Relaxed structures: InGaSe2

Biaxial strain was applied to InGaSe2 in the (100) plane. Positive strain is tensile. Indices refer to the conventional cell of the ordered crystal (I4/mcm). The atoms and the rest of the lattice relaxed, so that the only stress is the imposed one.

InGaSe2 (I4/mcm), unstable to distortion according to a learned potential, relaxed in PBE (GPAW):
{"group": "I4/mcm", "cell": {"a": 8.166, "c": 6.414}, "sites": [["Ga", "4b", 0, 0.5, 0.25], ["In", "4a", 0, 0, 0.25], ["Se", "8h", 0.1626, 0.3374, 0.5]]}

InGaSe2 (I4/mcm), unstable to distortion according to a learned potential, relaxed in rVV10 (VASP):
{"group": "I4/mcm", "cell": {"a": 8.146, "c": 6.476}, "sites": [["Ga", "4b", 0, 0.5, 0.25], ["In", "4a", 0, 0, 0.25], ["Se", "8h", 0.1642, 0.3358, 0.5]]}

InGaSe2 (I4/mcm), -1.5% biaxial strain in the (100) plane, relaxed in r2SCAN (VASP):
{"group": "Ibam", "cell": {"a": 7.997, "b": 8.216, "c": 6.236}, "sites": [["Ga", "4b", 0, 0.5, 0.25], ["In", "4a", 0, 0, 0.25], ["Se", "8j", 0.1627, 0.3383, 0.5]]}

InGaSe2 (I4/mcm), -1.5% biaxial strain in the (100) plane, relaxed in PBE (GPAW):
{"group": "Ibam", "cell": {"a": 8.043, "b": 8.262, "c": 6.318}, "sites": [["Ga", "4b", 0, 0.5, 0.25], ["In", "4a", 0, 0, 0.25], ["Se", "8j", 0.1645, 0.3367, 0.5]]}

InGaSe2 (I4/mcm), -1.5% biaxial strain in the (100) plane, relaxed in rVV10 (VASP):
{"group": "Ibam", "cell": {"a": 8.021, "b": 8.249, "c": 6.38}, "sites": [["Ga", "4b", 0, 0.5, 0.25], ["In", "4a", 0, 0, 0.25], ["Se", "8j", 0.1657, 0.335, 0.5]]}

InGaSe2 (I4/mcm), -1.5% biaxial strain in the (100) plane, relaxed in LDA (CP2K):
{"group": "Ibam", "cell": {"a": 7.703, "b": 7.915, "c": 6.144}, "sites": [["Ga", "4b", 0, 0.5, 0.25], ["In", "4a", 0, 0, 0.25], ["Se", "8j", 0.1695, 0.3312, 0.5]]}

InGaSe2 (I4/mcm), -3% biaxial strain in the (100) plane, relaxed in r2SCAN (VASP):
{"group": "Ibam", "cell": {"a": 7.875, "b": 8.325, "c": 6.141}, "sites": [["Ga", "4b", 0, 0.5, 0.25], ["In", "4a", 0, 0, 0.25], ["Se", "8j", 0.164, 0.3375, 0.5]]}

InGaSe2 (I4/mcm), -3% biaxial strain in the (100) plane, relaxed in PBE (GPAW):
{"group": "Ibam", "cell": {"a": 7.921, "b": 8.363, "c": 6.222}, "sites": [["Ga", "4b", 0, 0.5, 0.25], ["In", "4a", 0, 0, 0.25], ["Se", "8j", 0.1662, 0.3359, 0.5]]}

InGaSe2 (I4/mcm), -3% biaxial strain in the (100) plane, relaxed in rVV10 (VASP):
{"group": "Ibam", "cell": {"a": 7.899, "b": 8.362, "c": 6.283}, "sites": [["Ga", "4b", 0, 0.5, 0.25], ["In", "4a", 0, 0, 0.25], ["Se", "8j", 0.1669, 0.3342, 0.5]]}

InGaSe2 (I4/mcm), -3% biaxial strain in the (100) plane, relaxed in LDA (CP2K):
{"group": "Ibam", "cell": {"a": 7.585, "b": 8.019, "c": 6.05}, "sites": [["Ga", "4b", 0, 0.5, 0.25], ["In", "4a", 0, 0, 0.25], ["Se", "8j", 0.1707, 0.3303, 0.5]]}

InGaSe2 (I4/mcm), -4.5% biaxial strain in the (100) plane, relaxed in r2SCAN (VASP):
{"group": "Ibam", "cell": {"a": 7.754, "b": 8.448, "c": 6.046}, "sites": [["Ga", "4b", 0, 0.5, 0.25], ["In", "4a", 0, 0, 0.25], ["Se", "8j", 0.1653, 0.3369, 0.5]]}

InGaSe2 (I4/mcm), -4.5% biaxial strain in the (100) plane, relaxed in PBE (GPAW):
{"group": "Ibam", "cell": {"a": 7.798, "b": 8.479, "c": 6.126}, "sites": [["Ga", "4b", 0, 0.5, 0.25], ["In", "4a", 0, 0, 0.25], ["Se", "8j", 0.1676, 0.3351, 0.5]]}

InGaSe2 (I4/mcm), -4.5% biaxial strain in the (100) plane, relaxed in rVV10 (VASP):
{"group": "Ibam", "cell": {"a": 7.777, "b": 8.482, "c": 6.186}, "sites": [["Ga", "4b", 0, 0.5, 0.25], ["In", "4a", 0, 0, 0.25], ["Se", "8j", 0.168, 0.3334, 0.5]]}

InGaSe2 (I4/mcm), -4.5% biaxial strain in the (100) plane, relaxed in LDA (CP2K):
{"group": "Ibam", "cell": {"a": 7.468, "b": 8.136, "c": 5.957}, "sites": [["Ga", "4b", 0, 0.5, 0.25], ["In", "4a", 0, 0, 0.25], ["Se", "8j", 0.1716, 0.3293, 0.5]]}

InGaSe2 (I4/mcm), -4.5% biaxial strain in the (100) plane, other dimensions held, relaxed in r2SCAN (VASP):
{"group": "Ibam", "cell": {"a": 7.754, "b": 8.119, "c": 6.046}, "sites": [["Ga", "4b", 0, 0.5, 0.25], ["In", "4a", 0, 0, 0.25], ["Se", "8j", 0.1673, 0.3333, 0.5]]}

InGaSe2 (I4/mcm), -4.5% biaxial strain in the (100) plane, other dimensions held, relaxed in PBE (GPAW):
{"group": "Ibam", "cell": {"a": 7.798, "b": 8.166, "c": 6.126}, "sites": [["Ga", "4b", 0, 0.5, 0.25], ["In", "4a", 0, 0, 0.25], ["Se", "8j", 0.1694, 0.3314, 0.5]]}

InGaSe2 (I4/mcm), -4.5% biaxial strain in the (100) plane, other dimensions held, relaxed in rVV10 (VASP):
{"group": "Ibam", "cell": {"a": 7.777, "b": 8.144, "c": 6.186}, "sites": [["Ga", "4b", 0, 0.5, 0.25], ["In", "4a", 0, 0, 0.25], ["Se", "8j", 0.1702, 0.3301, 0.5]]}

InGaSe2 (I4/mcm), -4.5% biaxial strain in the (100) plane, other dimensions held, relaxed in LDA (CP2K):
{"group": "Ibam", "cell": {"a": 7.468, "b": 7.82, "c": 5.957}, "sites": [["Ga", "4b", 0, 0.5, 0.25], ["In", "4a", 0, 0, 0.25], ["Se", "8j", 0.174, 0.3259, 0.5]]}
